Computed properties of Au3Ga2Al (Pmmn)

The starting structure is a calculated one from the Alexandria database (agm005832633).

Method
r2SCAN: meta-GGA DFT (our DFT code), gave the structure
PBEsol: plane-wave DFT (our DFT code), relaxed for itself
MACE-MPA-0: machine-learned potential, relaxed for itself

Computing times, on virtual CPUs of a shared AMD EPYC server
Method | k-points | One run
r2SCAN (our DFT code) | 8×3×6 | 78 s on 1 CPU
r2SCAN (VASP) | 8×3×6 | not given
PBEsol (our DFT code) | 8×3×6 | 53 s on 1 CPU
r2SCAN+SOC (our DFT code) | 8×3×6 | 85 s on 2 CPUs
HSE06 (our DFT code) | 8×3×6 | 79 s on 8 CPUs
MACE-MPA-0 | n/a | under 1 s on 1 CPU
One run is the wall time to compute the 12-atom cell from scratch, at fixed geometry with those k-points, plus any analysis of its bands, orbitals and charges, which differs between methods.

The density of states is a broadened average over interpolated bands, and can be 20% or more from the value at the Fermi level itself.

Properties
Property | Method and value
Formation energy (eV/atom) | r2SCAN gives −0.245, PBEsol gives −0.281, MACE-MPA-0 gives −0.256
Volume per atom (Å³) | r2SCAN gives 17.31, PBEsol gives 16.85, MACE-MPA-0 gives 17.74
Bulk modulus (GPa) | MACE-MPA-0 gives 74
Density of states within 0.4 eV of E_F (states/eV per atom) | r2SCAN gives 0.27, PBEsol gives 0.29
Highest phonon at Γ (cm⁻¹) | PBEsol gives 301, MACE-MPA-0 gives 283

It has no band gap in r2SCAN. It has none in HSE06 either.

Stability
At 0 K, PBEsol finds almost no stiffness against one strain.

Structure
The crystal is orthorhombic (Pmmn). Its primitive cell in extended XYZ format, in Å:
12
Lattice="3.7398 0 0 0 10.5965 0 0 0 5.2403" pbc="T T T"
Al 1.87 5.298 3.437
Al 0 0 1.804
Ga 1.87 8.823 3.508
Ga 0 7.071 1.732
Ga 1.87 1.773 3.508
Ga 0 3.525 1.732
Au 1.87 5.298 0.883
Au 0 0 4.357
Au 1.87 8.908 0.922
Au 0 6.987 4.319
Au 1.87 1.688 0.922
Au 0 3.61 4.319